YMgPd6 (P4/mmm)

This crystal was derived from CaMgPd6 (P4/mmm) by replacing Ca by Y.

How was it computed?
We optimised the atoms and lattice with plane-wave r2SCAN in our DFT code, keeping the symmetry. For comparison we relaxed it with PBEsol (our DFT code).

Computing times, on virtual CPUs of a shared AMD EPYC server
Method | k-points | One run
r2SCAN (our DFT code) | 9×9×5 | 42 s on 1 CPU
PBEsol (our DFT code) | 9×9×5 | 32 s on 1 CPU
SCAN (GPAW) | 9×9×5 | not given
HSE06 (our DFT code) | 7×7×4 | 56 s on 4 CPUs
One run is the wall time to compute the 8-atom cell from scratch, at fixed geometry with those k-points, plus any analysis of its bands, orbitals and charges, which differs between methods.

The resistivity is only the part that phonons cause in a perfect, ordered crystal, by the Boltzmann equation with harmonic phonons and no thermal expansion. In tests, half of 74 compounds measured 1.1 to 2 times r2SCAN's value, or 1.2 to 2.1 times PBEsol's, in part from their defects. A quarter measured more, carbides often several times as much, and a few about a third less than was computed. The mean over directions is the inverse of the mean conductivity, and is near a polycrystal's value.

Where are the atoms?
data_YMgPd6
_symmetry_space_group_name_H-M 'P4/mmm'
_symmetry_Int_Tables_number 123
_cell_length_a 4.042
_cell_length_b 4.042
_cell_length_c 7.943
_cell_angle_alpha 90
_cell_angle_beta 90
_cell_angle_gamma 90
loop_
_atom_site_label
_atom_site_fract_x
_atom_site_fract_y
_atom_site_fract_z
Mg1 0 0 0.5
Y1 0 0 0
Pd1 0.5 0.5 0
Pd2 0.5 0.5 0.5
Pd3 0 0.5 0.2615

What is known of its stability?
At 0 K, r2SCAN finds no imaginary vibration in a supercell of 144 atoms.

What does the calculation predict?
Formation energy (eV/atom): r2SCAN gives −0.672, PBEsol gives −0.646
Volume per atom (Å³): r2SCAN gives 16.22, PBEsol gives 15.82
Resistivity from phonons at 300 K (mean over directions), in μΩ cm: r2SCAN gives 18.4, PBEsol gives 16.8
Bulk modulus (GPa): PBEsol gives 148

It has no band gap in r2SCAN, and the states at the Fermi level are mainly Pd d. It has none in HSE06 either.